Ba2GaNbO6 (Pmm2)

Ba2GaNbO6 was derived from Ba2GaVO6 (Pmm2; itself made from PbTiO3 by substitution) by replacing V by Nb.

Method
The geometry is from PBE (our DFT code, 420 eV cutoff) under symmetry constraints. Single-point runs followed with the hybrid HSE06 (our DFT code), r2SCAN (our DFT code) and vdW-DF-cx (VASP).

Computing times, on virtual CPUs of a shared Intel Xeon (Granite Rapids) server
Method | k-points | One run
PBE (our DFT code) | 8×4×7 | 51 s on 1 CPU
vdW-DF-cx (VASP) | 8×4×7 | not given
r2SCAN (our DFT code) | 8×4×7 | 94 s on 1 CPU
HSE06 (our DFT code) | 4×2×4 | 4.4 min on 1 CPU
One run is the wall time to compute the 10-atom cell from scratch, at fixed geometry with those k-points, plus any analysis of its bands, orbitals and charges, which differs between methods.

Structure
The crystal is orthorhombic (Pmm2). Its primitive cell in fractional coordinates:
a, b, c = 4.05, 8.259, 4.082 Å; α, β, γ = 90°, 90°, 90°
O 0.5 0.7381 0.4667
O 0 0 0.4614
O 0.5 0 0.963
O 0.5 0.2619 0.4667
O 0 0.5 0.4725
O 0.5 0.5 0.9714
Nb 0.5 0.5 0.4428
Ga 0.5 0 0.4611
Ba 0 0.7732 0.957
Ba 0 0.2268 0.957

Nb has 6 O at 1.92 to 2.16 Å; Ga has 6 O at 2.02 to 2.16 Å.

Stability
The machine-learned potential PET-OMAD-S relaxes the crystal into a higher symmetry, or very nearly so.

Properties
Band gap (eV): PBE gives 1.09, HSE06 gives 2.36, r2SCAN gives 1.40, vdW-DF-cx gives 0.98
Formation energy (eV/atom): PBE gives −2.619
Volume per atom (Å³): PBE gives 13.65

In PBE the gap is indirect; the valence edge is mainly O p; the conduction edge is mainly Nb d.